Relaxed structures: TaIrCo4

One point defect at a time was put into TaIrCo4: Co vacancy; Ta vacancy; Ir vacancy. The perfect cell has 24 atoms. Its lattice was held, and the atoms relaxed.

TaIrCo4 (F-43m), spin-polarized, relaxed in r2SCAN:
{"group": "F-43m", "cell": {"a": 6.662}, "sites": [["Co", "16e", 0.1248, 0.1248, 0.6248], ["Ir", "4c", 0.25, 0.25, 0.25], ["Ta", "4a", 0, 0, 0]]}

A neutral Co vacancy in TaIrCo4 (F-43m), 24-atom cell, spin-polarized, relaxed in r2SCAN:
{"group": "R3m", "cell": {"a": 9.422, "c": 11.54}, "sites": [["Co", "9b", 0.0006, 0.5003, 0.3759], ["Co", "9b", 0.082, 0.1641, 0.5318], ["Co", "9b", 0.1628, 0.0814, 0.2174], ["Co", "18c", 0.0818, 0.4149, 0.5421], ["Ir", "3a", 0, 0, 0.7492], ["Ir", "9b", 0.0051, 0.5025, 0.749], ["Ta", "3a", 0, 0, 0.0013], ["Ta", "9b", 0.1672, 0.3344, 0.333]]}

A neutral Co vacancy in TaIrCo4 (F-43m), 24-atom cell, spin-polarized, relaxed in PBEsol:
{"group": "R3m", "cell": {"a": 9.313, "c": 11.406}, "sites": [["Co", "9b", 0.0014, 0.5007, 0.3762], ["Co", "9b", 0.0811, 0.1622, 0.5304], ["Co", "9b", 0.164, 0.082, 0.2179], ["Co", "18c", 0.0004, 0.252, 0.8756], ["Ir", "3a", 0, 0, 0.7522], ["Ir", "9b", 0.0049, 0.5025, 0.7487], ["Ta", "3a", 0, 0, 0.0001], ["Ta", "9b", 0.1681, 0.3362, 0.3329]]}

A neutral Ta vacancy in TaIrCo4 (F-43m), 24-atom cell, spin-polarized, relaxed in r2SCAN:
{"group": "P-43m", "cell": {"a": 6.662}, "sites": [["Co", "4e", 0.3747, 0.3747, 0.6253], ["Co", "12i", 0.1224, 0.1224, 0.6319], ["Ir", "4e", 0.2581, 0.2581, 0.2581], ["Ta", "3c", 0, 0.5, 0.5]]}

A neutral Ta vacancy in TaIrCo4 (F-43m), 24-atom cell, spin-polarized, relaxed in PBEsol:
{"group": "P-43m", "cell": {"a": 6.585}, "sites": [["Co", "4e", 0.3754, 0.3754, 0.6246], ["Co", "12i", 0.1234, 0.1234, 0.6286], ["Ir", "4e", 0.2536, 0.2536, 0.2536], ["Ta", "3c", 0, 0.5, 0.5]]}

A neutral Ir vacancy in TaIrCo4 (F-43m), 24-atom cell, spin-polarized, relaxed in r2SCAN:
{"group": "P-43m", "cell": {"a": 6.662}, "sites": [["Co", "4e", 0.3751, 0.3751, 0.3751], ["Co", "12i", 0.1245, 0.1245, 0.3734], ["Ir", "3c", 0, 0.5, 0.5], ["Ta", "4e", 0.2535, 0.2535, 0.7465]]}

A neutral Ir vacancy in TaIrCo4 (F-43m), 24-atom cell, spin-polarized, relaxed in PBEsol:
{"group": "P-43m", "cell": {"a": 6.585}, "sites": [["Co", "4e", 0.3743, 0.3743, 0.3743], ["Co", "12i", 0.1251, 0.1251, 0.3735], ["Ir", "3c", 0, 0.5, 0.5], ["Ta", "4e", 0.2512, 0.2512, 0.7488]]}
